Relaxed structures: CaCuSb

One point defect at a time was put into CaCuSb: Ca vacancy; Sb vacancy; H interstitial. The perfect cell has 24 atoms. Its lattice was held, and the atoms relaxed.

CaCuSb (P63/mmc), relaxed in PBEsol (Quantum ESPRESSO):
{"group": "P6_3/mmc", "cell": {"a": 4.401, "c": 8.01}, "sites": [["Ca", "2a", 0, 0, 0], ["Cu", "2c", "1/3", "2/3", 0.25], ["Sb", "2d", "1/3", "2/3", 0.75]]}

A neutral Ca vacancy in CaCuSb (P63/mmc), 24-atom cell, relaxed in r2SCAN (VASP):
{"group": "P-3m1", "cell": {"a": 8.875, "c": 8.254}, "sites": [["Ca", "1b", 0, 0, 0.5], ["Ca", "3e", 0, 0.5, 0], ["Ca", "3f", 0, 0.5, 0.5], ["Cu", "2d", "1/3", "2/3", 0.7378], ["Cu", "6i", 0.1661, 0.3322, 0.2462], ["Sb", "2d", "1/3", "2/3", 0.2473], ["Sb", "6i", 0.1663, 0.3326, 0.7526]]}

A neutral Ca vacancy in CaCuSb (P63/mmc), 24-atom cell, relaxed in PBEsol (Quantum ESPRESSO):
{"group": "P-3m1", "cell": {"a": 8.802, "c": 8.01}, "sites": [["Ca", "1b", 0, 0, 0.5], ["Ca", "3e", 0, 0.5, 0], ["Ca", "3f", 0, 0.5, 0.5], ["Cu", "2d", "1/3", "2/3", 0.7365], ["Cu", "6i", 0.1663, 0.3326, 0.2444], ["Sb", "2d", "1/3", "2/3", 0.2487], ["Sb", "6i", 0.1659, 0.3318, 0.7553]]}

A neutral H interstitial in CaCuSb (P63/mmc), 24-atom cell, relaxed in r2SCAN (VASP):
25
Lattice="0 0 -8.2537 -4.4375 -7.686 0 -8.875 0 0" pbc="T T T"
Ca -10.994 -3.834 -8.222
Ca -6.674 -3.833 -8.222
Ca -8.833 -0.091 -8.222
Sb -11.02 -6.447 -6.292
Sb -6.648 -6.447 -6.295
Sb -4.397 -2.548 -6.295
Cu -8.834 -5.141 -6.142
Cu -4.397 -5.147 -6.061
Sb -8.835 -2.585 -6.091
Cu -6.621 -1.308 -6.142
Cu -2.174 -1.307 -6.144
H -4.398 -5.147 -4.457
Ca -4.397 -7.523 -4.13
Ca -6.454 -3.96 -4.13
Ca -2.34 -3.959 -4.13
Ca -4.397 -0.024 -4.141
Cu -8.834 -2.586 -2.184
Sb -8.834 -5.141 -2.114
Sb -6.621 -1.308 -2.114
Sb -2.172 -1.308 -2.113
Cu -11.055 -6.427 -1.988
Cu -6.613 -6.428 -1.982
Cu -4.397 -2.588 -1.982
Sb -4.397 -5.148 -1.784
Ca -4.398 -0.023 -0.05

A neutral H interstitial in CaCuSb (P63/mmc), 24-atom cell, relaxed in PBEsol (Quantum ESPRESSO):
25
Lattice="0 0 -8.0095 -4.4009 -7.6226 0 -8.8019 0 0" pbc="T T T"
Ca -10.863 -3.777 -7.991
Ca -6.661 -3.777 -7.991
Ca -8.762 -0.138 -7.991
Sb -10.931 -6.393 -6.161
Sb -6.592 -6.393 -6.16
Sb -4.361 -2.529 -6.16
Cu -8.762 -5.103 -5.876
Cu -4.361 -5.105 -5.941
Sb -8.762 -2.564 -5.884
Cu -6.563 -1.295 -5.876
Cu -2.158 -1.295 -5.877
H -4.36 -5.105 -4.317
Ca -4.361 -7.447 -4.014
Ca -6.389 -3.934 -4.014
Ca -2.332 -3.934 -4.014
Ca -4.361 -0.023 -4.033
Sb -8.762 -5.103 -2.104
Cu -8.761 -2.564 -2.146
Sb -6.563 -1.295 -2.104
Sb -2.158 -1.295 -2.103
Cu -10.963 -6.375 -1.869
Cu -6.56 -6.375 -1.87
Cu -4.361 -2.565 -1.87
Sb -4.361 -5.105 -1.695
Ca -4.36 -0.023 -0.066
